Relaxed structures from a DFT study of Sc on Ga's site in GaN (P63mc); neutral

They can include metastable forms, forms that only their symmetry keeps from distorting, and reference structures, such as a clean host or a free molecule. Many lattices were held, and may come from another functional.

A supercell with the defect (35 Ga, 36 N and 1 Sc atoms), relaxed in r2SCAN:
72
Lattice="9.567 0 0 4.7835 8.2853 0 0 0 10.3854" pbc="T T T"
Ga 3.209 1.835 0.001
Ga 6.357 1.835 0.001
Ga 4.783 4.603 -0.001
Ga 7.967 4.623 0.001
Ga 11.167 4.623 0.001
Ga 6.393 7.35 0.001
Ga 12.74 7.349 0.001
N 3.188 1.84 1.96
N 6.379 1.84 1.96
N 9.567 1.841 2.044
N 4.783 4.603 1.954
N 7.974 4.603 1.96
N 11.16 4.603 1.96
N 6.378 7.366 1.96
N 9.567 7.365 1.953
N 12.755 7.366 1.96
Ga 1.6 0.917 2.624
Ga 4.783 0.919 2.597
Ga 7.966 0.917 2.624
Ga 3.19 3.683 2.595
Ga 6.377 3.683 2.595
Ga 9.567 3.69 2.624
Ga 4.783 6.443 2.595
Ga 7.974 6.445 2.597
Ga 11.16 6.445 2.597
N 3.19 3.683 4.55
N 6.376 3.683 4.55
N 4.783 6.442 4.55
N 1.599 0.918 4.577
N 4.783 0.918 4.551
N 7.967 0.918 4.577
N 9.567 3.688 4.577
N 7.974 6.445 4.551
N 11.159 6.445 4.551
Ga 3.195 1.845 5.193
Ga 6.371 1.844 5.193
Ga 9.567 1.841 5.206
Ga 4.783 4.603 5.194
Ga 7.966 4.607 5.193
Ga 11.168 4.607 5.193
Ga 6.378 7.357 5.193
Ga 9.567 7.365 5.195
Ga 12.755 7.357 5.193
N 3.198 1.847 7.142
N 6.368 1.847 7.142
N 7.962 4.608 7.142
N 11.171 4.608 7.142
N 6.377 7.353 7.142
N 12.756 7.353 7.142
N 9.567 1.841 7.18
N 4.783 4.603 7.151
N 9.567 7.364 7.151
Ga 1.619 0.906 7.77
Ga 4.783 0.921 7.791
Ga 7.947 0.906 7.77
Ga 3.19 3.683 7.791
Ga 6.377 3.683 7.791
Ga 9.567 3.711 7.77
Ga 4.783 6.443 7.791
Ga 7.972 6.443 7.791
Ga 11.162 6.443 7.791
N 1.687 0.867 9.707
N 4.783 0.919 9.745
N 7.879 0.867 9.707
N 3.187 3.681 9.749
N 6.379 3.681 9.749
N 9.567 3.789 9.707
N 4.783 6.445 9.749
N 7.974 6.445 9.745
N 11.16 6.445 9.745
Sc 9.567 1.841 10.354
Ga 9.567 7.365 10.382

A supercell with the defect (95 Ga, 96 N and 1 Sc atoms), relaxed in r2SCAN:
192
Lattice="12.756 0 0 6.378 11.047 0 0 0 15.5782" pbc="T T T"
Ga 3.221 1.836 -0.001
Ga 6.378 1.844 0.003
Ga 9.535 1.835 -0.001
Ga 4.786 4.604 0
Ga 7.972 4.604 0
Ga 6.379 7.364 0
Ga 9.566 7.364 0.003
Ga 15.947 7.364 0.003
Ga 17.518 10.102 -0.001
N 3.191 1.84 1.958
N 6.377 1.842 1.959
N 9.564 1.84 1.958
N 12.755 1.84 2.035
N 4.783 4.602 1.957
N 7.972 4.602 1.957
N 11.16 4.604 1.958
N 14.35 4.604 1.958
N 6.377 7.364 1.957
N 9.566 7.364 1.959
N 12.755 7.363 1.956
N 15.945 7.363 1.959
N 7.974 10.124 1.958
N 11.16 10.126 1.956
N 14.35 10.126 1.956
N 17.537 10.124 1.958
Ga 1.601 0.916 2.617
Ga 4.785 0.919 2.599
Ga 7.97 0.919 2.599
Ga 11.153 0.915 2.618
Ga 3.188 3.682 2.598
Ga 6.377 3.682 2.597
Ga 9.566 3.682 2.598
Ga 12.755 3.69 2.617
Ga 4.783 6.443 2.597
Ga 7.971 6.443 2.597
Ga 11.161 6.445 2.599
Ga 14.35 6.445 2.599
Ga 6.377 9.205 2.598
Ga 9.568 9.204 2.6
Ga 12.755 9.205 2.595
Ga 15.943 9.204 2.6
N 1.602 0.917 4.57
N 4.785 0.921 4.555
N 7.972 0.921 4.555
N 11.156 0.917 4.57
N 3.189 3.682 4.555
N 6.379 3.683 4.553
N 9.569 3.682 4.555
N 12.757 3.691 4.57
N 4.785 6.445 4.553
N 7.973 6.445 4.553
N 11.162 6.445 4.555
N 14.351 6.445 4.555
N 6.379 9.207 4.555
N 9.568 9.206 4.555
N 12.757 9.206 4.551
N 15.945 9.206 4.555
Ga 3.193 1.842 5.2
Ga 6.379 1.842 5.193
Ga 9.565 1.842 5.2
Ga 12.757 1.842 5.191
Ga 4.785 4.604 5.192
Ga 7.973 4.604 5.192
Ga 11.161 4.606 5.2
Ga 14.353 4.606 5.2
Ga 6.379 7.365 5.192
Ga 9.567 7.365 5.193
Ga 12.757 7.366 5.193
Ga 15.946 7.365 5.193
Ga 7.974 10.124 5.2
Ga 11.163 10.127 5.193
Ga 14.35 10.127 5.193
Ga 17.539 10.124 5.2
N 6.377 1.841 7.149
N 4.784 4.603 7.148
N 7.971 4.603 7.148
N 6.377 7.363 7.148
N 9.566 7.364 7.149
N 12.755 7.365 7.149
N 15.945 7.364 7.149
N 11.161 10.126 7.148
N 14.349 10.125 7.148
N 3.189 1.841 7.155
N 9.566 1.841 7.155
N 12.755 1.841 7.151
N 11.16 4.603 7.155
N 14.35 4.603 7.155
N 7.972 10.125 7.155
N 17.539 10.125 7.155
Ga 1.592 0.921 7.793
Ga 4.784 0.919 7.788
Ga 7.97 0.919 7.788
Ga 11.163 0.921 7.793
Ga 3.19 3.683 7.789
Ga 6.377 3.682 7.788
Ga 9.564 3.683 7.789
Ga 12.755 3.68 7.793
Ga 4.783 6.443 7.788
Ga 7.971 6.443 7.788
Ga 11.161 6.445 7.789
Ga 14.35 6.445 7.788
Ga 6.377 9.203 7.789
Ga 9.568 9.205 7.789
Ga 12.755 9.205 7.789
Ga 15.943 9.205 7.788
N 4.786 0.92 9.743
N 7.971 0.92 9.743
N 3.193 3.685 9.742
N 6.379 3.684 9.744
N 9.565 3.685 9.742
N 4.785 6.445 9.744
N 7.973 6.445 9.744
N 11.163 6.447 9.743
N 14.351 6.447 9.743
N 6.379 9.203 9.742
N 9.57 9.206 9.743
N 12.757 9.207 9.745
N 15.943 9.205 9.743
N 1.593 0.922 9.752
N 11.164 0.922 9.752
N 12.757 3.681 9.752
Ga 3.194 1.844 10.378
Ga 6.379 1.843 10.383
Ga 9.563 1.844 10.378
Ga 12.757 1.842 10.401
Ga 4.785 4.604 10.385
Ga 7.972 4.604 10.385
Ga 11.158 4.607 10.379
Ga 14.355 4.607 10.378
Ga 6.379 7.364 10.386
Ga 9.567 7.365 10.383
Ga 12.757 7.366 10.385
Ga 15.946 7.365 10.383
Ga 7.974 10.122 10.378
Ga 11.163 10.127 10.385
Ga 14.351 10.127 10.385
Ga 17.54 10.122 10.378
N 3.199 1.846 12.33
N 6.377 1.843 12.338
N 9.555 1.845 12.33
N 4.784 4.603 12.342
N 7.971 4.603 12.342
N 11.151 4.609 12.331
N 14.36 4.609 12.33
N 6.377 7.363 12.342
N 9.565 7.363 12.338
N 12.755 7.364 12.341
N 15.946 7.363 12.338
N 7.973 10.114 12.331
N 11.161 10.126 12.341
N 14.35 10.126 12.341
N 17.537 10.114 12.33
N 12.755 1.84 12.375
Ga 1.622 0.904 12.963
Ga 4.787 0.921 12.98
Ga 7.967 0.92 12.98
Ga 11.132 0.904 12.962
Ga 3.19 3.683 12.98
Ga 6.377 3.682 12.981
Ga 9.565 3.682 12.979
Ga 12.756 3.714 12.963
Ga 4.783 6.444 12.981
Ga 7.972 6.444 12.981
Ga 11.158 6.447 12.98
Ga 14.352 6.447 12.98
Ga 6.377 9.204 12.979
Ga 9.568 9.201 12.98
Ga 12.755 9.205 12.982
Ga 15.942 9.201 12.98
N 1.697 0.864 14.901
N 4.804 0.918 14.935
N 7.952 0.918 14.935
N 11.06 0.862 14.901
N 3.19 3.683 14.939
N 6.379 3.684 14.939
N 9.568 3.682 14.939
N 12.758 3.799 14.901
N 4.785 6.444 14.938
N 7.972 6.444 14.938
N 11.154 6.463 14.936
N 14.359 6.463 14.936
N 6.379 9.207 14.939
N 9.58 9.19 14.936
N 12.756 9.206 14.937
N 15.933 9.19 14.935
Sc 12.754 1.84 15.538
Ga 11.153 4.634 15.576
Ga 14.362 4.633 15.577
Ga 12.756 7.368 15.576
Ga 7.995 10.103 15.576
Ga 11.164 10.125 15.576
Ga 14.348 10.125 15.576

A supercell with the defect (35 Ga, 36 N and 1 Sc atoms), relaxed in HSE06 with r2SCAN's correction to the forces for the k-mesh:
72
Lattice="9.5511 0 0 4.7755 8.2715 0 0 0 10.3603" pbc="T T T"
N 4.773 4.593 1.949
N 9.548 7.35 1.948
N 3.181 1.835 1.955
N 6.365 1.835 1.955
N 9.549 1.836 2.037
N 7.958 4.593 1.955
N 11.139 4.593 1.955
N 6.365 7.351 1.955
N 12.731 7.351 1.955
Ga 1.596 0.913 2.616
Ga 4.773 0.915 2.589
Ga 7.951 0.913 2.616
Ga 3.182 3.675 2.587
Ga 6.364 3.675 2.587
Ga 9.549 3.681 2.616
Ga 4.773 6.43 2.587
Ga 7.958 6.432 2.589
Ga 11.139 6.432 2.589
N 4.778 0.919 4.539
N 3.188 3.679 4.538
N 6.368 3.679 4.538
N 4.778 6.434 4.538
N 7.964 6.437 4.539
N 11.144 6.437 4.539
N 1.599 0.918 4.565
N 7.957 0.918 4.565
N 9.554 3.684 4.565
Ga 3.193 1.844 5.178
Ga 6.363 1.844 5.178
Ga 9.553 1.84 5.19
Ga 4.778 4.597 5.179
Ga 7.955 4.602 5.178
Ga 11.151 4.601 5.178
Ga 6.37 7.347 5.178
Ga 12.737 7.347 5.178
Ga 9.553 7.355 5.18
N 3.19 1.841 7.124
N 6.355 1.842 7.124
N 4.773 4.593 7.133
N 7.947 4.598 7.124
N 11.15 4.598 7.124
N 6.364 7.339 7.124
N 9.548 7.35 7.133
N 12.732 7.339 7.124
N 9.548 1.836 7.161
Ga 1.614 0.903 7.749
Ga 7.932 0.903 7.749
Ga 9.549 3.703 7.749
Ga 4.773 0.918 7.77
Ga 3.182 3.675 7.77
Ga 6.364 3.675 7.77
Ga 4.773 6.43 7.77
Ga 7.956 6.431 7.77
Ga 11.141 6.431 7.77
N 1.686 0.868 9.684
N 4.778 0.92 9.72
N 7.871 0.869 9.684
N 3.185 3.678 9.725
N 6.371 3.678 9.725
N 9.554 3.784 9.684
N 4.778 6.437 9.725
N 7.963 6.437 9.72
N 11.144 6.437 9.72
Sc 9.554 1.841 10.327
Ga 3.207 1.834 10.359
Ga 6.349 1.834 10.359
Ga 4.778 4.597 10.358
Ga 7.956 4.619 10.359
Ga 11.15 4.619 10.359
Ga 6.385 7.339 10.359
Ga 12.721 7.339 10.359
Ga 9.553 7.355 10.354

A supercell with the defect (35 Ga, 36 N and 1 Sc atoms), relaxed in PBEsol with r2SCAN's correction to the forces for the k-mesh:
72
Lattice="9.5416 0 0 4.7708 8.2633 0 0 0 10.3637" pbc="T T T"
Ga 3.202 1.834 0.001
Ga 6.344 1.834 0.001
Ga 4.774 4.593 -0.001
Ga 7.949 4.613 0.001
Ga 11.14 4.612 0.001
Ga 6.378 7.334 0
Ga 12.711 7.333 0.001
N 4.768 4.588 1.949
N 9.539 7.342 1.948
N 3.177 1.833 1.954
N 6.359 1.833 1.954
N 9.538 1.834 2.033
N 7.95 4.588 1.954
N 11.128 4.588 1.954
N 6.359 7.343 1.954
N 12.719 7.343 1.954
Ga 1.593 0.913 2.616
Ga 4.768 0.914 2.591
Ga 7.942 0.912 2.616
Ga 3.179 3.671 2.589
Ga 6.357 3.671 2.589
Ga 9.539 3.677 2.616
Ga 4.768 6.424 2.589
Ga 7.95 6.426 2.591
Ga 11.127 6.426 2.591
N 4.774 0.919 4.54
N 3.185 3.676 4.539
N 6.363 3.676 4.539
N 4.774 6.428 4.539
N 7.956 6.431 4.54
N 11.133 6.431 4.54
N 1.598 0.918 4.564
N 7.949 0.918 4.564
N 9.545 3.681 4.564
Ga 3.19 1.842 5.181
Ga 6.357 1.842 5.181
Ga 9.544 1.839 5.191
Ga 4.774 4.593 5.182
Ga 7.948 4.597 5.181
Ga 11.141 4.597 5.181
Ga 6.364 7.341 5.181
Ga 9.544 7.348 5.183
Ga 12.724 7.34 5.181
N 3.187 1.839 7.126
N 6.349 1.839 7.126
N 4.768 4.588 7.134
N 7.939 4.593 7.126
N 11.139 4.593 7.126
N 6.358 7.331 7.126
N 9.539 7.342 7.135
N 12.72 7.331 7.126
N 9.538 1.833 7.16
Ga 1.611 0.902 7.753
Ga 4.768 0.916 7.775
Ga 7.924 0.902 7.753
Ga 3.179 3.671 7.774
Ga 6.357 3.671 7.774
Ga 9.539 3.697 7.753
Ga 4.768 6.424 7.774
Ga 7.948 6.424 7.774
Ga 11.13 6.424 7.775
N 1.683 0.87 9.687
N 4.774 0.919 9.723
N 7.864 0.869 9.687
N 3.183 3.675 9.727
N 6.366 3.675 9.727
N 9.545 3.778 9.687
N 4.774 6.431 9.727
N 7.956 6.43 9.723
N 11.134 6.43 9.723
Sc 9.543 1.838 10.333
Ga 9.544 7.348 10.359
